Monoclinic K4Se5S from first principles

This crystal was modelled from K2S3 (Cmc21) by replacing 83.3% of the S by Se in an ordered pattern.

Method
The geometry is from PBEsol (420 eV cutoff) under symmetry constraints. Single-point runs followed with the hybrid HSE06+D3(BJ). Values from the machine-learned potential PET-MAD-S 1.6 follow a separate relaxation.

Computing times, on virtual CPUs of a shared Intel Xeon (Granite Rapids) server
Method | k-points | One run
PBEsol | 4×4×3 | 1.9 min on 1 CPU
r2SCAN+D3(BJ) | 4×4×3 | 55 s on 1 CPU
HSE06+D3(BJ) | 2×2×2 | 2.3 min on 2 CPUs
PET-MAD-S 1.6 | n/a | under 1 s on 1 CPU
One run is the wall time to compute the 10-atom cell from scratch, at fixed geometry with those k-points, plus any analysis of its bands, orbitals and charges, which differs between methods.

The formation energy's elemental references include the S8 molecule.

Structure
The crystal is monoclinic (Cm). Its primitive cell in extended XYZ format, in Å:
10
Lattice="2.1117 -6.0803 0.0293 -6.4364 0.0415 -0.0293 -0.0358 0.0256 -7.4329" pbc="T T T"
Se 0.301 -2.457 -3.797
Se -4.62 -3.531 -0.09
Se -1.902 -5.532 -3.797
Se -2.469 -0.528 -0.09
Se 0.318 -4.796 -6.046
S -4.711 -1.194 -2.549
K -2.947 -2.458 -4.884
K -1.393 -3.57 -1.132
K 1.291 -5.492 -2.784
K -5.644 -0.526 -6.654

Properties
Property | Method and value
Band gap (eV) | PBEsol gives 0.69, HSE06+D3(BJ) gives 1.59
Formation energy (eV/atom) | PBEsol gives −0.786, PET-MAD-S 1.6 gives −0.960
Volume per atom (Å³) | PBEsol gives 29.02, PET-MAD-S 1.6 gives 30.80
Bulk modulus (GPa) | PBEsol gives 18, PET-MAD-S 1.6 gives 17
Harmonic-mean electron mass (m_e) | PBEsol gives 0.457
Harmonic-mean hole mass (m_e) | PBEsol gives 1.64

In PBEsol the gap is indirect; the valence edge is mainly Se p; the conduction edge is mainly Se p.

Stability
At 0 K, PBEsol finds no imaginary vibration at the zone centre. Its PBEsol energy of mixing from K2S3 and K2Se3 in the Cmc21 structure is +18 meV/atom.